Relaxed structures: La2Ni2SbP

In La2Ni2SbP, one Ni atom in 8 (next to 3 Sb) was replaced by Cu, Pt or Au. All runs used one cell of 24 atoms, in which the atoms and the lattice relaxed.

Cu substituting for Ni (next to 3 Sb) in La2Ni2SbP (P-6m2), 1 in 8, relaxed in r2SCAN (VASP):
{"group": "P-6m2", "cell": {"a": 8.416, "c": 8.492}, "sites": [["Cu", "1f", "2/3", "1/3", 0.5], ["La", "2h", "1/3", "2/3", 0.2305], ["La", "6n", 0.3308, 0.1654, 0.2296], ["Ni", "1a", 0, 0, 0], ["Ni", "3j", 0.5001, 0.0002, 0], ["Ni", "3k", 0.166, 0.332, 0.5], ["P", "1e", "2/3", "1/3", 0], ["P", "3j", 0.167, 0.3341, 0], ["Sb", "1b", 0, 0, 0.5], ["Sb", "3k", 0.0039, 0.5019, 0.5]]}

Cu substituting for Ni (next to 3 Sb) in La2Ni2SbP (P-6m2), 1 in 8, relaxed in PBEsol (VASP):
{"group": "P-6m2", "cell": {"a": 8.352, "c": 8.34}, "sites": [["Cu", "1d", "1/3", "2/3", 0.5], ["La", "2i", "2/3", "1/3", 0.2307], ["La", "6n", 0.1654, 0.3308, 0.2297], ["Ni", "1a", 0, 0, 0], ["Ni", "3j", 0.0002, 0.5001, 0], ["Ni", "3k", 0.3321, 0.166, 0.5], ["P", "1c", "1/3", "2/3", 0], ["P", "3j", 0.3342, 0.1671, 0], ["Sb", "1b", 0, 0, 0.5], ["Sb", "3k", 0.5018, 0.0035, 0.5]]}

Pt substituting for Ni (next to 3 Sb) in La2Ni2SbP (P-6m2), 1 in 8, relaxed in r2SCAN (VASP):
{"group": "P-6m2", "cell": {"a": 8.492, "c": 8.399}, "sites": [["La", "2h", "1/3", "2/3", 0.2236], ["La", "6n", 0.3325, 0.1663, 0.2345], ["Ni", "1e", "2/3", "1/3", 0], ["Ni", "3j", 0.1659, 0.3318, 0], ["Ni", "3k", 0.502, 0.004, 0.5], ["P", "1a", 0, 0, 0], ["P", "3j", 0.5019, 0.0038, 0], ["Pt", "1b", 0, 0, 0.5], ["Sb", "1f", "2/3", "1/3", 0.5], ["Sb", "3k", 0.175, 0.3501, 0.5]]}

Pt substituting for Ni (next to 3 Sb) in La2Ni2SbP (P-6m2), 1 in 8, relaxed in PBEsol (VASP):
{"group": "P-6m2", "cell": {"a": 8.43, "c": 8.25}, "sites": [["La", "2i", "2/3", "1/3", 0.2235], ["La", "6n", 0.1671, 0.3341, 0.2343], ["Ni", "1a", 0, 0, 0], ["Ni", "3j", 0.0014, 0.5007, 0], ["Ni", "3k", 0.329, 0.1645, 0.5], ["P", "1c", "1/3", "2/3", 0], ["P", "3j", 0.3297, 0.1648, 0], ["Pt", "1d", "1/3", "2/3", 0.5], ["Sb", "1b", 0, 0, 0.5], ["Sb", "3k", 0.5085, 0.0169, 0.5]]}

Au substituting for Ni (next to 3 Sb) in La2Ni2SbP (P-6m2), 1 in 8, relaxed in r2SCAN (VASP):
{"group": "P-6m2", "cell": {"a": 8.483, "c": 8.486}, "sites": [["Au", "1d", "1/3", "2/3", 0.5], ["La", "2i", "2/3", "1/3", 0.2222], ["La", "6n", 0.1653, 0.3307, 0.231], ["Ni", "1a", 0, 0, 0], ["Ni", "3j", 0.0012, 0.5006, 0], ["Ni", "3k", 0.3281, 0.164, 0.5], ["P", "1c", "1/3", "2/3", 0], ["P", "3j", 0.3308, 0.1654, 0], ["Sb", "1b", 0, 0, 0.5], ["Sb", "3k", 0.5104, 0.0207, 0.5]]}

Au substituting for Ni (next to 3 Sb) in La2Ni2SbP (P-6m2), 1 in 8, relaxed in PBEsol (VASP):
{"group": "P-6m2", "cell": {"a": 8.419, "c": 8.33}, "sites": [["Au", "1d", "1/3", "2/3", 0.5], ["La", "2i", "2/3", "1/3", 0.2222], ["La", "6n", 0.1655, 0.3309, 0.2311], ["Ni", "1a", 0, 0, 0], ["Ni", "3j", 0.0012, 0.5006, 0], ["Ni", "3k", 0.3277, 0.1639, 0.5], ["P", "1c", "1/3", "2/3", 0], ["P", "3j", 0.3308, 0.1654, 0], ["Sb", "1b", 0, 0, 0.5], ["Sb", "3k", 0.5103, 0.0207, 0.5]]}
